Relaxed structures: ThCu2Si2

Films of ThCu2Si2 with (100) faces were cut to different thicknesses. Each has the bulk's composition, and bare surfaces. Indices refer to the conventional cell of the ordered crystal (I4/mmm). The in-plane lattice was held at the bulk's, and all atoms relaxed.

The (100) surface of ThCu2Si2 (I4/mmm), 4.1 Å film, relaxed in r2SCAN:
10
Lattice="9.7432 0 0 0 4.1181 0 0 0 15.0404" pbc="T T F"
Cu 2.395 0 6.509
Cu 7.348 0 6.509
Si 1.248 2.059 6.481
Si 8.495 2.059 6.481
Th 4.872 2.059 6.745
Th 0 0 8.296
Cu 2.477 2.059 8.532
Cu 7.267 2.059 8.532
Si 3.624 0 8.559
Si 6.12 0 8.559

The (100) surface of ThCu2Si2 (I4/mmm), 4.1 Å film, relaxed in PBEsol:
10
Lattice="9.7057 0 0 0 4.0811 0 0 0 15.0404" pbc="T T F"
Cu 2.408 0 6.525
Cu 7.298 0 6.525
Si 1.247 2.041 6.46
Si 8.459 2.041 6.46
Th 4.853 2.041 6.752
Th 0 0 8.288
Cu 2.445 2.041 8.515
Cu 7.261 2.041 8.515
Si 3.606 0 8.58
Si 6.1 0 8.58

The (100) surface of ThCu2Si2 (I4/mmm), 4.1 Å film, relaxed in r2SCAN+D3(BJ)-ATM:
10
Lattice="9.7134 0 0 0 4.1034 0 0 0 15.0404" pbc="T T F"
Cu 2.395 0 6.522
Cu 7.318 0 6.522
Si 1.237 2.052 6.467
Si 8.476 2.052 6.467
Th 4.857 2.052 6.73
Th 0 0 8.31
Cu 2.462 2.052 8.518
Cu 7.252 2.052 8.518
Si 3.62 0 8.574
Si 6.094 0 8.574

The (100) surface of ThCu2Si2 (I4/mmm), 6.1 Å film, relaxed in r2SCAN:
15
Lattice="9.7432 0 0 0 4.1181 0 0 0 17.0809" pbc="T T F"
Si 1.227 2.059 6.393
Si 8.516 2.059 6.393
Cu 2.37 0 6.606
Cu 7.373 0 6.606
Th 4.872 2.059 6.632
Th 0 0 8.54
Si 3.692 0 8.54
Si 6.051 0 8.54
Cu 2.365 2.059 8.54
Cu 7.379 2.059 8.54
Th 4.872 2.059 10.449
Cu 2.37 0 10.475
Cu 7.373 0 10.475
Si 1.227 2.059 10.688
Si 8.516 2.059 10.688

The (100) surface of ThCu2Si2 (I4/mmm), 6.1 Å film, relaxed in PBEsol:
15
Lattice="9.7057 0 0 0 4.0811 0 0 0 17.0809" pbc="T T F"
Si 1.224 2.041 6.414
Si 8.482 2.041 6.414
Cu 2.373 0 6.606
Cu 7.333 0 6.606
Th 4.853 2.041 6.639
Th 0 0 8.54
Si 3.677 0 8.54
Si 6.028 0 8.54
Cu 2.365 2.041 8.54
Cu 7.34 2.041 8.54
Th 4.853 2.041 10.442
Cu 2.373 0 10.475
Cu 7.333 0 10.475
Si 1.224 2.041 10.667
Si 8.482 2.041 10.667

The (100) surface of ThCu2Si2 (I4/mmm), 6.1 Å film, relaxed in r2SCAN+D3(BJ)-ATM:
15
Lattice="9.7134 0 0 0 4.1034 0 0 0 17.0809" pbc="T T F"
Si 1.223 2.052 6.396
Si 8.491 2.052 6.396
Cu 2.367 0 6.608
Cu 7.346 0 6.608
Th 4.857 2.052 6.627
Th 0 0 8.54
Si 3.681 0 8.54
Si 6.032 0 8.54
Cu 2.361 2.052 8.54
Cu 7.353 2.052 8.54
Cu 2.367 0 10.473
Cu 7.346 0 10.473
Th 4.857 2.052 10.454
Si 1.223 2.052 10.685
Si 8.491 2.052 10.685

The (100) surface of ThCu2Si2 (I4/mmm), 8.2 Å film, relaxed in r2SCAN:
20
Lattice="9.7432 0 0 0 4.1181 0 0 0 19.1213" pbc="T T F"
Si 1.252 2.059 6.416
Si 8.491 2.059 6.416
Cu 2.391 0 6.572
Cu 7.352 0 6.572
Th 4.872 2.059 6.578
Th 0 0 8.499
Si 3.686 0 8.509
Si 6.057 0 8.509
Cu 2.415 2.059 8.575
Cu 7.329 2.059 8.575
Cu 2.457 0 10.546
Cu 7.286 0 10.546
Si 1.186 2.059 10.613
Th 4.872 2.059 10.622
Si 8.558 2.059 10.613
Th 0 0 12.543
Cu 2.48 2.059 12.549
Cu 7.263 2.059 12.549
Si 3.619 0 12.705
Si 6.124 0 12.705

The (100) surface of ThCu2Si2 (I4/mmm), 8.2 Å film, relaxed in PBEsol:
20
Lattice="9.7057 0 0 0 4.0811 0 0 0 19.1213" pbc="T T F"
Si 1.252 2.041 6.435
Si 8.454 2.041 6.435
Cu 2.396 0 6.584
Cu 7.31 0 6.584
Th 4.853 2.041 6.601
Th 0 0 8.507
Si 3.67 0 8.526
Si 6.036 0 8.526
Cu 2.409 2.041 8.576
Cu 7.296 2.041 8.576
Cu 2.444 0 10.545
Cu 7.262 0 10.545
Si 1.183 2.041 10.596
Th 4.853 2.041 10.614
Si 8.523 2.041 10.596
Th 0 0 12.52
Cu 2.457 2.041 12.537
Cu 7.249 2.041 12.537
Si 3.601 0 12.686
Si 6.105 0 12.686

The (100) surface of ThCu2Si2 (I4/mmm), 8.2 Å film, relaxed in r2SCAN+D3(BJ)-ATM:
20
Lattice="9.7134 0 0 0 4.1034 0 0 0 19.1213" pbc="T T F"
Si 1.247 2.052 6.42
Si 8.467 2.052 6.42
Cu 2.387 0 6.58
Cu 7.326 0 6.58
Th 4.857 2.052 6.579
Th 0 0 8.504
Si 3.675 0 8.515
Si 6.038 0 8.515
Cu 2.408 2.052 8.576
Cu 7.305 2.052 8.576
Cu 2.448 0 10.545
Cu 7.265 0 10.545
Si 1.181 2.052 10.607
Th 4.857 2.052 10.618
Si 8.532 2.052 10.607
Th 0 0 12.542
Cu 2.469 2.052 12.541
Cu 7.244 2.052 12.541
Si 3.61 0 12.702
Si 6.104 0 12.702
